Crystal record: SrCa3Mg8 (P3m1)

SrCa3Mg8 was modelled from CaMg2 (P63/mmc) by replacing 25% of the Ca by Sr in an ordered pattern.

We optimised the atoms and lattice with plane-wave PBE in VASP, keeping the symmetry. We then ran r2SCAN (VASP) on the result. For comparison we relaxed it with the machine-learned potential PET-MAD-S 1.6.

Computing times, on virtual CPUs of a shared server
Method | k-points | One run
PBE (VASP) | 5×5×3 | 2.2 min on 1 CPU
r2SCAN (VASP) | 5×5×3 | 7.5 min on 1 CPU
PET-MAD-S 1.6 | n/a | under 1 s on 1 CPU
One run is the wall time to compute the 12-atom cell from scratch, at fixed geometry with those k-points, plus any analysis of its bands, orbitals and charges, which differs between methods.

The density of states is a broadened average over interpolated bands, and can be 20% or more from the value at the Fermi level itself. In a related crystal, the density of states within 0.4 eV of E_F still moved on a denser k-mesh.

The crystal is trigonal (P3m1). Its primitive cell in extended XYZ format, in Å:
12
Lattice="6.3029 0 0 -3.1515 5.4585 0 0 0 10.1317" pbc="T T T"
Mg 0 1.842 7.629
Mg 4.703 0.924 2.502
Mg 1.6 0.924 2.502
Mg 1.556 4.537 7.629
Mg 0 0 0.001
Mg 0 0 5.075
Mg 3.151 3.611 2.502
Mg -1.556 4.537 7.629
Sr 0 3.639 4.427
Ca 3.151 1.819 9.513
Ca 3.151 1.819 5.732
Ca 0 3.639 0.581

Property | PBE | PET-MAD-S 1.6 | r2SCAN
Formation energy (eV/atom) | −0.106 | −0.136 | n/a
Volume per atom (Å³) | 29.05 | 29.51 | n/a
Bulk modulus (GPa) | n/a | 28 | n/a
Density of states within 0.4 eV of E_F (states/eV per atom) | 0.74 | n/a | 0.68

It has no band gap in PBE, and the states at the Fermi level are mainly Ca d and Mg p.

At 0 K, PET-MAD-S 1.6 finds no imaginary vibration in a supercell of 48 atoms.